Relaxed structures: Li2MnCoAs2

A uniaxial stress strained Li2MnCoAs2 along [100]. Positive strain is tensile. The atoms and the rest of the lattice relaxed, so that the only stress is the imposed one.

Li2MnCoAs2 (P-4m2), -1.6% uniaxial strain along [100], spin-polarized, relaxed in PBE (VASP) (doubtful):
{"group": "Pmm2", "cell": {"a": 3.747, "b": 3.804, "c": 6.285}, "sites": [["As", "1b", 0, 0.5, 0.7646], ["As", "1c", 0.5, 0, 0.2363], ["Co", "1d", 0.5, 0.5, 0.0015], ["Li", "1b", 0, 0.5, 0.3352], ["Li", "1c", 0.5, 0, 0.6639], ["Mn", "1a", 0, 0, 0.9985]]}

Li2MnCoAs2 (P-4m2), -0.8% uniaxial strain along [100], spin-polarized, relaxed in PBE (VASP) (doubtful):
{"group": "Pmm2", "cell": {"a": 3.777, "b": 3.81, "c": 6.249}, "sites": [["As", "1b", 0, 0.5, 0.7659], ["As", "1c", 0.5, 0, 0.2345], ["Co", "1d", 0.5, 0.5, 0.0008], ["Li", "1b", 0, 0.5, 0.3351], ["Li", "1c", 0.5, 0, 0.6645], ["Mn", "1a", 0, 0, 0.9992]]}

Li2MnCoAs2 (P-4m2), +0.8% uniaxial strain along [100], spin-polarized, relaxed in PBE (VASP) (doubtful):
{"group": "Pmm2", "cell": {"a": 3.804, "b": 3.838, "c": 6.212}, "sites": [["As", "1b", 0, 0.5, 0.7675], ["As", "1c", 0.5, 0, 0.2329], ["Co", "1d", 0.5, 0.5, 0.0009], ["Li", "1b", 0, 0.5, 0.3346], ["Li", "1c", 0.5, 0, 0.665], ["Mn", "1a", 0, 0, 0.9991]]}

Li2MnCoAs2 (P-4m2), +1.6% uniaxial strain along [100], spin-polarized, relaxed in PBE (VASP) (doubtful):
{"group": "Pmm2", "cell": {"a": 3.8, "b": 3.869, "c": 6.198}, "sites": [["As", "1b", 0, 0.5, 0.7684], ["As", "1c", 0.5, 0, 0.2325], ["Co", "1d", 0.5, 0.5, 0.0016], ["Li", "1b", 0, 0.5, 0.3342], ["Li", "1c", 0.5, 0, 0.6649], ["Mn", "1a", 0, 0, 0.9984]]}

Li2MnCoAs2 (P-4m2), +1.6% uniaxial strain along [100], other dimensions held, spin-polarized, relaxed in PBE (VASP) (doubtful):
{"group": "Pmm2", "cell": {"a": 3.808, "b": 3.869, "c": 6.227}, "sites": [["As", "1b", 0, 0.5, 0.769], ["As", "1c", 0.5, 0, 0.2318], ["Co", "1d", 0.5, 0.5, 0.0015], ["Li", "1b", 0, 0.5, 0.3343], ["Li", "1c", 0.5, 0, 0.6649], ["Mn", "1a", 0, 0, 0.9985]]}
